Relaxed structures: PdZn5

In PdZn5, every Zn atom was replaced by Mg, Cu or Ga. Each began in the structure of PdZn5, and the atoms and the lattice relaxed within its symmetry.

PdZn5 (P-62m), relaxed in LDA (VASP):
{"group": "P-62m", "cell": {"a": 4.668, "c": 4.228}, "sites": [["Pd", "1a", 0, 0, 0], ["Zn", "2c", "1/3", "2/3", 0], ["Zn", "3g", 0, 0.3355, 0.5]]}

PdZn5 (P-62m), relaxed in BEEF-vdW (VASP):
{"group": "P-62m", "cell": {"a": 4.877, "c": 4.374}, "sites": [["Pd", "1a", 0, 0, 0], ["Zn", "2c", "1/3", "2/3", 0], ["Zn", "3g", 0, 0.3332, 0.5]]}

PdZn5 (P-62m), relaxed in r2SCAN+D3(BJ)-ATM (our DFT code):
{"group": "P-62m", "cell": {"a": 4.716, "c": 4.286}, "sites": [["Pd", "1a", 0, 0, 0], ["Zn", "2c", "1/3", "2/3", 0], ["Zn", "3g", 0, 0.3349, 0.5]]}

PdZn5 (P-62m), relaxed in HSE03 (our DFT code):
{"group": "P-62m", "cell": {"a": 4.777, "c": 4.395}, "sites": [["Pd", "1a", 0, 0, 0], ["Zn", "2c", "1/3", "2/3", 0], ["Zn", "3g", 0, 0.332, 0.5]]}

PdZn5 (P-62m), relaxed in HSE06 (our DFT code):
{"group": "P-62m", "cell": {"a": 4.772, "c": 4.39}, "sites": [["Pd", "1a", 0, 0, 0], ["Zn", "2c", "1/3", "2/3", 0], ["Zn", "3g", 0, 0.3322, 0.5]]}

PdMg5 (P-62m), relaxed in r2SCAN (our DFT code):
{"group": "P-62m", "cell": {"a": 5.29, "c": 4.811}, "sites": [["Mg", "2c", "1/3", "2/3", 0], ["Mg", "3g", 0, 0.314, 0.5], ["Pd", "1a", 0, 0, 0]]}

PdMg5 (P-62m), relaxed in PBEsol (our DFT code):
{"group": "P-62m", "cell": {"a": 5.276, "c": 4.79}, "sites": [["Mg", "2c", "1/3", "2/3", 0], ["Mg", "3g", 0, 0.3136, 0.5], ["Pd", "1a", 0, 0, 0]]}

PdMg5 (P-62m), relaxed in LDA (VASP):
{"group": "P-62m", "cell": {"a": 5.211, "c": 4.728}, "sites": [["Mg", "2c", "1/3", "2/3", 0], ["Mg", "3g", 0, 0.3135, 0.5], ["Pd", "1a", 0, 0, 0]]}

PdMg5 (P-62m), relaxed in BEEF-vdW (VASP):
{"group": "P-62m", "cell": {"a": 5.338, "c": 4.867}, "sites": [["Mg", "2c", "1/3", "2/3", 0], ["Mg", "3g", 0, 0.3169, 0.5], ["Pd", "1a", 0, 0, 0]]}

PdMg5 (P-62m), relaxed in r2SCAN+D3(BJ)-ATM (our DFT code):
{"group": "P-62m", "cell": {"a": 5.256, "c": 4.787}, "sites": [["Mg", "2c", "1/3", "2/3", 0], ["Mg", "3g", 0, 0.3145, 0.5], ["Pd", "1a", 0, 0, 0]]}

PdMg5 (P-62m), relaxed in HSE03 (our DFT code):
{"group": "P-62m", "cell": {"a": 5.312, "c": 4.831}, "sites": [["Mg", "2c", "1/3", "2/3", 0], ["Mg", "3g", 0, 0.3136, 0.5], ["Pd", "1a", 0, 0, 0]]}

PdMg5 (P-62m), relaxed in HSE06 (our DFT code):
{"group": "P-62m", "cell": {"a": 5.308, "c": 4.83}, "sites": [["Mg", "2c", "1/3", "2/3", 0], ["Mg", "3g", 0, 0.3136, 0.5], ["Pd", "1a", 0, 0, 0]]}

PdCu5 (P-62m), relaxed in LDA (VASP):
{"group": "P-62m", "cell": {"a": 4.401, "c": 4.145}, "sites": [["Cu", "2c", "1/3", "2/3", 0], ["Cu", "3g", 0, 0.3421, 0.5], ["Pd", "1a", 0, 0, 0]]}

PdCu5 (P-62m), relaxed in BEEF-vdW (VASP):
{"group": "P-62m", "cell": {"a": 4.57, "c": 4.306}, "sites": [["Cu", "2c", "1/3", "2/3", 0], ["Cu", "3g", 0, 0.3415, 0.5], ["Pd", "1a", 0, 0, 0]]}

PdCu5 (P-62m), relaxed in r2SCAN+D3(BJ)-ATM (our DFT code):
{"group": "P-62m", "cell": {"a": 4.453, "c": 4.191}, "sites": [["Cu", "2c", "1/3", "2/3", 0], ["Cu", "3g", 0, 0.3428, 0.5], ["Pd", "1a", 0, 0, 0]]}

PdCu5 (P-62m), relaxed in HSE03 (our DFT code):
{"group": "P-62m", "cell": {"a": 4.521, "c": 4.271}, "sites": [["Cu", "2c", "1/3", "2/3", 0], ["Cu", "3g", 0, 0.3391, 0.5], ["Pd", "1a", 0, 0, 0]]}

PdCu5 (P-62m), relaxed in HSE06 (our DFT code):
{"group": "P-62m", "cell": {"a": 4.518, "c": 4.269}, "sites": [["Cu", "2c", "1/3", "2/3", 0], ["Cu", "3g", 0, 0.3391, 0.5], ["Pd", "1a", 0, 0, 0]]}

PdGa5 (P-62m), unstable to distortion according to a learned potential, relaxed in PBEsol (our DFT code):
{"group": "P-62m", "cell": {"a": 4.981, "c": 4.587}, "sites": [["Ga", "2c", "1/3", "2/3", 0], ["Ga", "3g", 0, 0.318, 0.5], ["Pd", "1a", 0, 0, 0]]}

PdGa5 (P-62m), unstable to distortion according to a learned potential, relaxed in LDA (VASP):
{"group": "P-62m", "cell": {"a": 4.929, "c": 4.542}, "sites": [["Ga", "2c", "1/3", "2/3", 0], ["Ga", "3g", 0, 0.3179, 0.5], ["Pd", "1a", 0, 0, 0]]}

PdGa5 (P-62m), unstable to distortion according to a learned potential, relaxed in BEEF-vdW (VASP):
{"group": "P-62m", "cell": {"a": 5.138, "c": 4.715}, "sites": [["Ga", "2c", "1/3", "2/3", 0], ["Ga", "3g", 0, 0.3172, 0.5], ["Pd", "1a", 0, 0, 0]]}

PdGa5 (P-62m), unstable to distortion according to a learned potential, relaxed in r2SCAN+D3(BJ)-ATM (our DFT code):
{"group": "P-62m", "cell": {"a": 4.966, "c": 4.597}, "sites": [["Ga", "2c", "1/3", "2/3", 0], ["Ga", "3g", 0, 0.3191, 0.5], ["Pd", "1a", 0, 0, 0]]}

PdGa5 (P-62m), unstable to distortion according to a learned potential, relaxed in HSE03 (our DFT code):
{"group": "P-62m", "cell": {"a": 5.04, "c": 4.657}, "sites": [["Ga", "2c", "1/3", "2/3", 0], ["Ga", "3g", 0, 0.3185, 0.5], ["Pd", "1a", 0, 0, 0]]}

PdGa5 (P-62m), unstable to distortion according to a learned potential, relaxed in HSE06 (our DFT code):
{"group": "P-62m", "cell": {"a": 5.036, "c": 4.647}, "sites": [["Ga", "2c", "1/3", "2/3", 0], ["Ga", "3g", 0, 0.3184, 0.5], ["Pd", "1a", 0, 0, 0]]}

PdCu5 (P-62m), held on the lattice of PdZn5, relaxed in r2SCAN (our DFT code):
{"group": "P-62m", "cell": {"a": 4.737, "c": 4.298}, "sites": [["Cu", "2c", "1/3", "2/3", 0], ["Cu", "3g", 0, 0.3437, 0.5], ["Pd", "1a", 0, 0, 0]]}

PdCu5 (P-62m), held on the lattice of PdZn5, relaxed in PBEsol (our DFT code):
{"group": "P-62m", "cell": {"a": 4.714, "c": 4.278}, "sites": [["Cu", "2c", "1/3", "2/3", 0], ["Cu", "3g", 0, 0.3416, 0.5], ["Pd", "1a", 0, 0, 0]]}

PdCu5 (P-62m), held on the lattice of PdZn5, relaxed in LDA (VASP):
{"group": "P-62m", "cell": {"a": 4.668, "c": 4.228}, "sites": [["Cu", "2c", "1/3", "2/3", 0], ["Cu", "3g", 0, 0.3424, 0.5], ["Pd", "1a", 0, 0, 0]]}

PdCu5 (P-62m), held on the lattice of PdZn5, relaxed in BEEF-vdW (VASP):
{"group": "P-62m", "cell": {"a": 4.877, "c": 4.375}, "sites": [["Cu", "2c", "1/3", "2/3", 0], ["Cu", "3g", 0, 0.342, 0.5], ["Pd", "1a", 0, 0, 0]]}

PdCu5 (P-62m), held on the lattice of PdZn5, relaxed in r2SCAN+D3(BJ)-ATM (our DFT code):
{"group": "P-62m", "cell": {"a": 4.717, "c": 4.285}, "sites": [["Cu", "2c", "1/3", "2/3", 0], ["Cu", "3g", 0, 0.3439, 0.5], ["Pd", "1a", 0, 0, 0]]}

PdCu5 (P-62m), held on the lattice of PdZn5, relaxed in HSE03 (our DFT code):
{"group": "P-62m", "cell": {"a": 4.776, "c": 4.395}, "sites": [["Cu", "2c", "1/3", "2/3", 0], ["Cu", "3g", 0, 0.3354, 0.5], ["Pd", "1a", 0, 0, 0]]}

PdCu5 (P-62m), held on the lattice of PdZn5, relaxed in HSE06 (our DFT code):
{"group": "P-62m", "cell": {"a": 4.771, "c": 4.391}, "sites": [["Cu", "2c", "1/3", "2/3", 0], ["Cu", "3g", 0, 0.3354, 0.5], ["Pd", "1a", 0, 0, 0]]}
